Relaxed structures: BaAlSiH

Biaxial strain was applied to BaAlSiH in the (0001) plane. Positive strain is tensile. Indices refer to the conventional cell of the ordered crystal (P3m1). The atoms and the rest of the lattice relaxed, so that the only stress is the imposed one.

BaAlSiH (P3m1), relaxed in PBE (VASP):
{"group": "P3m1", "cell": {"a": 4.329, "c": 5.213}, "sites": [["Al", "1a", 0, 0, 0.4653], ["Ba", "1b", "1/3", "2/3", 0.0022], ["H", "1a", 0, 0, 0.131], ["Si", "1c", "2/3", "1/3", 0.5444]]}

BaAlSiH (P3m1), relaxed in revPBE (GPAW):
{"group": "P3m1", "cell": {"a": 4.358, "c": 5.293}, "sites": [["Al", "1a", 0, 0, 0.4645], ["Ba", "1b", "1/3", "2/3", 0.0011], ["H", "1a", 0, 0, 0.1336], ["Si", "1c", "2/3", "1/3", 0.5438]]}

BaAlSiH (P3m1), -1% biaxial strain in the (0001) plane, relaxed in PBE (VASP):
{"group": "P3m1", "cell": {"a": 4.285, "c": 5.251}, "sites": [["Al", "1a", 0, 0, 0.4644], ["Ba", "1b", "1/3", "2/3", 0.0017], ["H", "1a", 0, 0, 0.1323], ["Si", "1c", "2/3", "1/3", 0.5445]]}

BaAlSiH (P3m1), -1% biaxial strain in the (0001) plane, relaxed in revPBE (GPAW):
{"group": "P3m1", "cell": {"a": 4.315, "c": 5.329}, "sites": [["Al", "1a", 0, 0, 0.4637], ["Ba", "1b", "1/3", "2/3", 0.0007], ["H", "1a", 0, 0, 0.1346], ["Si", "1c", "2/3", "1/3", 0.5439]]}

BaAlSiH (P3m1), -1% biaxial strain in the (0001) plane, relaxed in LDA (SIESTA):
{"group": "P3m1", "cell": {"a": 4.238, "c": 5.058}, "sites": [["Al", "1a", 0, 0, 0.4684], ["Ba", "1b", "1/3", "2/3", 0.0046], ["H", "1a", 0, 0, 0.1238], ["Si", "1c", "2/3", "1/3", 0.5461]]}

BaAlSiH (P3m1), -0.5% biaxial strain in the (0001) plane, relaxed in PBE (VASP):
{"group": "P3m1", "cell": {"a": 4.307, "c": 5.232}, "sites": [["Al", "1a", 0, 0, 0.4649], ["Ba", "1b", "1/3", "2/3", 0.0019], ["H", "1a", 0, 0, 0.1317], ["Si", "1c", "2/3", "1/3", 0.5445]]}

BaAlSiH (P3m1), -0.5% biaxial strain in the (0001) plane, relaxed in revPBE (GPAW):
{"group": "P3m1", "cell": {"a": 4.336, "c": 5.311}, "sites": [["Al", "1a", 0, 0, 0.4641], ["Ba", "1b", "1/3", "2/3", 0.0009], ["H", "1a", 0, 0, 0.1341], ["Si", "1c", "2/3", "1/3", 0.5438]]}

BaAlSiH (P3m1), -0.5% biaxial strain in the (0001) plane, relaxed in LDA (SIESTA):
{"group": "P3m1", "cell": {"a": 4.259, "c": 5.036}, "sites": [["Al", "1a", 0, 0, 0.4691], ["Ba", "1b", "1/3", "2/3", 0.005], ["H", "1a", 0, 0, 0.1228], ["Si", "1c", "2/3", "1/3", 0.546]]}

BaAlSiH (P3m1), +0.5% biaxial strain in the (0001) plane, relaxed in PBE (VASP):
{"group": "P3m1", "cell": {"a": 4.35, "c": 5.194}, "sites": [["Al", "1a", 0, 0, 0.4657], ["Ba", "1b", "1/3", "2/3", 0.0024], ["H", "1a", 0, 0, 0.1304], ["Si", "1c", "2/3", "1/3", 0.5444]]}

BaAlSiH (P3m1), +0.5% biaxial strain in the (0001) plane, relaxed in revPBE (GPAW):
{"group": "P3m1", "cell": {"a": 4.38, "c": 5.275}, "sites": [["Al", "1a", 0, 0, 0.4649], ["Ba", "1b", "1/3", "2/3", 0.0013], ["H", "1a", 0, 0, 0.133], ["Si", "1c", "2/3", "1/3", 0.5437]]}

BaAlSiH (P3m1), +0.5% biaxial strain in the (0001) plane, relaxed in LDA (SIESTA):
{"group": "P3m1", "cell": {"a": 4.302, "c": 4.991}, "sites": [["Al", "1a", 0, 0, 0.4704], ["Ba", "1b", "1/3", "2/3", 0.0058], ["H", "1a", 0, 0, 0.1209], ["Si", "1c", "2/3", "1/3", 0.5458]]}

BaAlSiH (P3m1), +1% biaxial strain in the (0001) plane, relaxed in PBE (VASP):
{"group": "P3m1", "cell": {"a": 4.372, "c": 5.175}, "sites": [["Al", "1a", 0, 0, 0.4662], ["Ba", "1b", "1/3", "2/3", 0.0025], ["H", "1a", 0, 0, 0.1297], ["Si", "1c", "2/3", "1/3", 0.5444]]}

BaAlSiH (P3m1), +1% biaxial strain in the (0001) plane, relaxed in revPBE (GPAW):
{"group": "P3m1", "cell": {"a": 4.402, "c": 5.258}, "sites": [["Al", "1a", 0, 0, 0.4652], ["Ba", "1b", "1/3", "2/3", 0.0014], ["H", "1a", 0, 0, 0.1325], ["Si", "1c", "2/3", "1/3", 0.5437]]}

BaAlSiH (P3m1), +1% biaxial strain in the (0001) plane, relaxed in LDA (SIESTA):
{"group": "P3m1", "cell": {"a": 4.323, "c": 4.969}, "sites": [["Al", "1a", 0, 0, 0.4711], ["Ba", "1b", "1/3", "2/3", 0.0062], ["H", "1a", 0, 0, 0.1199], ["Si", "1c", "2/3", "1/3", 0.5457]]}

BaAlSiH (P3m1), +1% biaxial strain in the (0001) plane, other dimensions held, relaxed in PBE (VASP):
{"group": "P3m1", "cell": {"a": 4.372, "c": 5.213}, "sites": [["Al", "1a", 0, 0, 0.4654], ["Ba", "1b", "1/3", "2/3", 0.0021], ["H", "1a", 0, 0, 0.131], ["Si", "1c", "2/3", "1/3", 0.5445]]}

BaAlSiH (P3m1), +1% biaxial strain in the (0001) plane, other dimensions held, relaxed in revPBE (GPAW):
{"group": "P3m1", "cell": {"a": 4.402, "c": 5.293}, "sites": [["Al", "1a", 0, 0, 0.4645], ["Ba", "1b", "1/3", "2/3", 0.001], ["H", "1a", 0, 0, 0.1336], ["Si", "1c", "2/3", "1/3", 0.5438]]}

BaAlSiH (P3m1), +1% biaxial strain in the (0001) plane, other dimensions held, relaxed in LDA (SIESTA):
{"group": "P3m1", "cell": {"a": 4.323, "c": 5.014}, "sites": [["Al", "1a", 0, 0, 0.4699], ["Ba", "1b", "1/3", "2/3", 0.0055], ["H", "1a", 0, 0, 0.1216], ["Si", "1c", "2/3", "1/3", 0.546]]}
